Relaxed structures: PbS

In PbS, a fraction x of the Pb atoms was replaced by Sn. Every composition used one cell of 8 atoms with 4 of these sites, and the atoms and the lattice relaxed.

SnPb3S4 (Pm-3m), unstable to distortion according to a learned potential, relaxed in LDA (VASP):
{"group": "Pm-3m", "cell": {"a": 5.816}, "sites": [["Pb", "3c", 0, 0.5, 0.5], ["S", "1b", 0.5, 0.5, 0.5], ["S", "3d", 0, 0, 0.5], ["Sn", "1a", 0, 0, 0]]}

Sn3PbS4 (Pm-3m), unstable to distortion according to a learned potential, relaxed in PBEsol (GPAW):
{"group": "Pm-3m", "cell": {"a": 5.772}, "sites": [["Pb", "1b", 0.5, 0.5, 0.5], ["S", "1a", 0, 0, 0], ["S", "3c", 0, 0.5, 0.5], ["Sn", "3d", 0, 0, 0.5]]}

Sn3PbS4 (Pm-3m), unstable to distortion according to a learned potential, relaxed in LDA (VASP):
{"group": "Pm-3m", "cell": {"a": 5.736}, "sites": [["Pb", "1b", 0.5, 0.5, 0.5], ["S", "1a", 0, 0, 0], ["S", "3c", 0, 0.5, 0.5], ["Sn", "3d", 0, 0, 0.5]]}

SnS (Fm-3m), relaxed in PBEsol (GPAW):
{"group": "Fm-3m", "cell": {"a": 5.728}, "sites": [["S", "4b", 0, 0, 0.5], ["Sn", "4a", 0, 0, 0]]}
